Computed properties of Nb2TiAlC2 (P63mc)

This crystal was derived from Nb2MoAlC2 (P63mc; itself made from Nb3AlC2 by substitution) by replacing Mo by Ti.

How was it computed?
Structure relaxed by r2SCAN in our DFT code. Relaxed separately: PBEsol (our DFT code).

Computing times, on virtual CPUs of a shared AMD EPYC server
Method | k-points | One run
r2SCAN (our DFT code) | 12×12×2 | 69 s on 1 CPU
PBEsol (our DFT code) | 12×12×2 | 49 s on 1 CPU
MS2 (GPAW) | 12×12×2 | not given
HSE06 (our DFT code) | 11×11×2 | 61 s on 6 CPUs
One run is the wall time to compute the 12-atom cell from scratch, at fixed geometry with those k-points, plus any analysis of its bands, orbitals and charges, which differs between methods.

The formation energy's elemental references include diamond-cubic C. The resistivity is only the part that phonons cause in a perfect, ordered crystal, by the Boltzmann equation with harmonic phonons and no thermal expansion. In tests, half of 74 compounds measured 1.1 to 2 times r2SCAN's value, or 1.2 to 2.1 times PBEsol's, in part from their defects. A quarter measured more, carbides often several times as much, and a few about a third less than was computed. The mean over directions is the inverse of the mean conductivity, and is near a polycrystal's value.

Where are the atoms?
The crystal is hexagonal (P63mc). Its primitive cell in extended XYZ format, in Å:
12
Lattice="3.1249 0 0 -1.5625 2.7063 0 0 0 18.8317" pbc="T T T"
C 0 1.804 8.105
C 1.562 0.902 17.521
C 0 1.804 1.369
C 1.562 0.902 10.785
Al 0 0 14.086
Al 0 0 4.671
Nb 1.562 0.902 6.932
Nb 0 1.804 16.347
Nb 0 0 9.427
Nb 0 0 0.011
Ti 0 1.804 11.868
Ti 1.562 0.902 2.452

What does the calculation predict?
Formation energy (eV/atom): r2SCAN gives −0.767, PBEsol gives −0.716
Volume per atom (Å³): r2SCAN gives 13.27, PBEsol gives 13.03
Resistivity from phonons at 300 K (mean over directions), in μΩ cm: r2SCAN gives 26.8, PBEsol gives 23.7
Bulk modulus (GPa): PBEsol gives 192

It has no band gap in r2SCAN, and the states at the Fermi level are mainly Nb d and Ti d. It has none in HSE06 either.

What is known of its stability?
At 0 K, r2SCAN finds no imaginary vibration in a supercell of 600 atoms.